Relaxed structures: Cu2HgGeSe2Te2

The Se and Te atoms of Cu2HgGeSe2Te2 were arranged in different patterns on the sites that they share. All patterns used one cell of 16 atoms with 8 of these sites, and the atoms and the lattice relaxed.

Cu2HgGeSe2Te2 (Fmm2), relaxed in PBEsol (Quantum ESPRESSO):
{"group": "Fmm2", "cell": {"a": 8.422, "b": 8.43, "c": 11.444}, "sites": [["Cu", "8b", 0.25, 0.25, 0.0032], ["Ge", "4a", 0, 0, 0.7316], ["Hg", "4a", 0, 0, 0.2329], ["Se", "8d", 0.2312, 0, 0.6018], ["Te", "8c", 0, 0.236, 0.8794]]}

Cu2HgGeSe2Te2 (P1), relaxed in PBEsol (Quantum ESPRESSO):
16
Lattice="4.1931 -0.0223 5.7192 4.2214 0.0166 -5.7401 -0.0057 8.4204 -0.0286" pbc="T T T"
Ge 4.178 8.421 -2.918
Hg 4.263 4.227 -2.799
Te 4.198 1.972 -1.178
Te 4.202 6.479 -1.175
Cu 6.471 6.39 -0.022
Cu 1.984 6.289 0.117
Cu 6.342 1.94 0.156
Cu 2.11 2.104 0.293
Te 6.18 4.213 1.286
Se 6.438 8.344 1.328
Se 1.901 8.382 1.33
Se 2.223 4.242 1.378
Hg 4.165 8.382 2.821
Ge 4.128 4.305 2.931
Se 4.223 6.216 4.448
Te 4.223 2.211 4.534

Cu2HgGeSe2Te2 (Amm2), relaxed in PBEsol (Quantum ESPRESSO):
{"group": "Amm2", "cell": {"a": 8.424, "b": 8.437, "c": 11.432}, "sites": [["Cu", "8f", 0.2656, 0.236, 0.0083], ["Ge", "2a", 0, 0, 0.262], ["Ge", "2b", 0.5, 0, 0.7575], ["Hg", "2a", 0, 0, 0.7668], ["Hg", "2b", 0.5, 0, 0.2454], ["Se", "4c", 0.2733, 0, 0.8949], ["Se", "4e", 0.5, 0.2306, 0.6225], ["Te", "4c", 0.2441, 0, 0.4002], ["Te", "4d", 0, 0.2359, 0.1166]]}

Cu2HgGeSe2Te2 (C2), relaxed in r2SCAN (VASP):
{"group": "C2", "cell": {"a": 8.464, "b": 11.558, "c": 8.484, "beta": 90.25}, "sites": [["Cu", "2a", 0, 0.2185, 0], ["Cu", "2a", 0, 0.7387, 0], ["Cu", "2b", 0, 0.243, 0.5], ["Cu", "2b", 0, 0.7646, 0.5], ["Ge", "4c", 0.2446, 0.9918, 0.2622], ["Hg", "4c", 0.2453, 0.9916, 0.7475], ["Se", "4c", 0.0206, 0.1252, 0.2578], ["Se", "4c", 0.2471, 0.358, 0.5178], ["Te", "4c", 0.0151, 0.6334, 0.7411], ["Te", "4c", 0.2459, 0.3512, 0.9815]]}

Cu2HgGeSe2Te2 (C2), relaxed in PBEsol (Quantum ESPRESSO):
{"group": "C2", "cell": {"a": 8.399, "b": 11.502, "c": 8.41, "beta": 90.26}, "sites": [["Cu", "2a", 0, 0.216, 0], ["Cu", "2a", 0, 0.7389, 0], ["Cu", "2b", 0, 0.2432, 0.5], ["Cu", "2b", 0, 0.7673, 0.5], ["Ge", "4c", 0.2453, 0.9916, 0.2624], ["Hg", "4c", 0.2422, 0.9918, 0.7453], ["Se", "4c", 0.019, 0.1271, 0.2581], ["Se", "4c", 0.2462, 0.3559, 0.5155], ["Te", "4c", 0.0125, 0.634, 0.7402], ["Te", "4c", 0.2445, 0.3505, 0.9836]]}
